Relaxed structures: Al4PAs3

In Al4PAs3, every Al atom was replaced by Ga or In. Each began in the structure of Al4PAs3, and the atoms and the lattice relaxed within its symmetry.

Al4PAs3 (P-4m2), relaxed in AM05 (Quantum ESPRESSO):
{"group": "P-4m2", "cell": {"a": 3.981, "c": 11.248}, "sites": [["Al", "2g", 0, 0.5, 0.1272], ["Al", "2g", 0, 0.5, 0.6188], ["As", "1a", 0, 0, 0], ["As", "2f", 0.5, 0.5, 0.2542], ["P", "1d", 0, 0, 0.5]]}

Al4PAs3 (P-4m2), relaxed in PBE+D3(BJ) (CP2K):
{"group": "P-4m2", "cell": {"a": 3.973, "c": 11.229}, "sites": [["Al", "2g", 0, 0.5, 0.1275], ["Al", "2g", 0, 0.5, 0.6181], ["As", "1a", 0, 0, 0], ["As", "2f", 0.5, 0.5, 0.2548], ["P", "1d", 0, 0, 0.5]]}

Ga4PAs3 (P-4m2), relaxed in PBEsol (VASP):
{"group": "P-4m2", "cell": {"a": 3.964, "c": 11.199}, "sites": [["As", "1a", 0, 0, 0], ["As", "2f", 0.5, 0.5, 0.2545], ["Ga", "2g", 0, 0.5, 0.1274], ["Ga", "2g", 0, 0.5, 0.6181], ["P", "1d", 0, 0, 0.5]]}

Ga4PAs3 (P-4m2), relaxed in AM05 (Quantum ESPRESSO):
{"group": "P-4m2", "cell": {"a": 3.968, "c": 11.212}, "sites": [["As", "1a", 0, 0, 0], ["As", "2f", 0.5, 0.5, 0.2542], ["Ga", "2g", 0, 0.5, 0.1272], ["Ga", "2g", 0, 0.5, 0.6186], ["P", "1d", 0, 0, 0.5]]}

Ga4PAs3 (P-4m2), relaxed in r2SCAN (GPAW):
{"group": "P-4m2", "cell": {"a": 3.981, "c": 11.25}, "sites": [["As", "1a", 0, 0, 0], ["As", "2f", 0.5, 0.5, 0.254], ["Ga", "2g", 0, 0.5, 0.1271], ["Ga", "2g", 0, 0.5, 0.619], ["P", "1d", 0, 0, 0.5]]}

Ga4PAs3 (P-4m2), relaxed in PBE+D3(BJ) (CP2K):
{"group": "P-4m2", "cell": {"a": 3.986, "c": 11.272}, "sites": [["As", "1a", 0, 0, 0], ["As", "2f", 0.5, 0.5, 0.2536], ["Ga", "2g", 0, 0.5, 0.1261], ["Ga", "2g", 0, 0.5, 0.6189], ["P", "1d", 0, 0, 0.5]]}

In4PAs3 (P-4m2), relaxed in PBEsol (VASP):
{"group": "P-4m2", "cell": {"a": 4.27, "c": 12.078}, "sites": [["As", "1a", 0, 0, 0], ["As", "2f", 0.5, 0.5, 0.2544], ["In", "2g", 0, 0.5, 0.1273], ["In", "2g", 0, 0.5, 0.6185], ["P", "1d", 0, 0, 0.5]]}

In4PAs3 (P-4m2), relaxed in AM05 (Quantum ESPRESSO):
{"group": "P-4m2", "cell": {"a": 4.277, "c": 12.095}, "sites": [["As", "1a", 0, 0, 0], ["As", "2f", 0.5, 0.5, 0.2541], ["In", "2g", 0, 0.5, 0.1272], ["In", "2g", 0, 0.5, 0.6189], ["P", "1d", 0, 0, 0.5]]}

In4PAs3 (P-4m2), relaxed in PBE+D3(BJ) (CP2K):
{"group": "P-4m2", "cell": {"a": 4.297, "c": 12.152}, "sites": [["As", "1a", 0, 0, 0], ["As", "2f", 0.5, 0.5, 0.2545], ["In", "2g", 0, 0.5, 0.1274], ["In", "2g", 0, 0.5, 0.6185], ["P", "1d", 0, 0, 0.5]]}

Ga4PAs3 (P-4m2), held on the lattice of Al4PAs3, relaxed in PBEsol (VASP):
{"group": "P-4m2", "cell": {"a": 3.981, "c": 11.248}, "sites": [["As", "1a", 0, 0, 0], ["As", "2f", 0.5, 0.5, 0.2545], ["Ga", "2g", 0, 0.5, 0.1274], ["Ga", "2g", 0, 0.5, 0.6182], ["P", "1d", 0, 0, 0.5]]}

Ga4PAs3 (P-4m2), held on the lattice of Al4PAs3, relaxed in AM05 (Quantum ESPRESSO):
{"group": "P-4m2", "cell": {"a": 3.981, "c": 11.248}, "sites": [["As", "1a", 0, 0, 0], ["As", "2f", 0.5, 0.5, 0.2542], ["Ga", "2g", 0, 0.5, 0.1272], ["Ga", "2g", 0, 0.5, 0.6187], ["P", "1d", 0, 0, 0.5]]}

Ga4PAs3 (P-4m2), held on the lattice of Al4PAs3, relaxed in PBE+D3(BJ) (CP2K):
{"group": "P-4m2", "cell": {"a": 3.973, "c": 11.229}, "sites": [["As", "1a", 0, 0, 0], ["As", "2f", 0.5, 0.5, 0.2538], ["Ga", "2g", 0, 0.5, 0.1264], ["Ga", "2g", 0, 0.5, 0.6188], ["P", "1d", 0, 0, 0.5]]}
